Relaxed structures: SnSi5

In SnSi5, one Si atom in 20 (site 1 of 5) was replaced by B or Ga. All runs used one cell of 24 atoms, in which the atoms and the lattice relaxed.

B substituting for Si (site 1 of 5) in SnSi5 (P3m1), 1 in 20, relaxed in PBE (VASP):
{"group": "P3m1", "cell": {"a": 7.843, "c": 9.824}, "sites": [["B", "1a", 0, 0, 0.7726], ["Si", "1b", "1/3", "2/3", 0.1483], ["Si", "1b", "1/3", "2/3", 0.3882], ["Si", "1c", "2/3", "1/3", 0.0846], ["Si", "1c", "2/3", "1/3", 0.8416], ["Si", "3d", 0.0037, 0.5019, 0.771], ["Si", "3d", 0.1511, 0.3022, 0.8343], ["Si", "3d", 0.1649, 0.3298, 0.075], ["Si", "3d", 0.3216, 0.1608, 0.3976], ["Si", "3d", 0.3298, 0.1649, 0.1593], ["Sn", "1a", 0, 0, 0.5354], ["Sn", "3d", 0.5006, 0.0012, 0.5059]]}

Ga substituting for Si (site 1 of 5) in SnSi5 (P3m1), 1 in 20, relaxed in PBE (VASP):
{"group": "P3m1", "cell": {"a": 7.984, "c": 9.916}, "sites": [["Ga", "1a", 0, 0, 0.773], ["Si", "1b", "1/3", "2/3", 0.1622], ["Si", "1b", "1/3", "2/3", 0.3984], ["Si", "1c", "2/3", "1/3", 0.0794], ["Si", "1c", "2/3", "1/3", 0.8405], ["Si", "3d", 0.0029, 0.5015, 0.7703], ["Si", "3d", 0.168, 0.3359, 0.8424], ["Si", "3d", 0.1683, 0.3366, 0.0814], ["Si", "3d", 0.3314, 0.1657, 0.3921], ["Si", "3d", 0.3339, 0.167, 0.155], ["Sn", "1a", 0, 0, 0.5067], ["Sn", "3d", 0.5012, 0.0023, 0.5053]]}
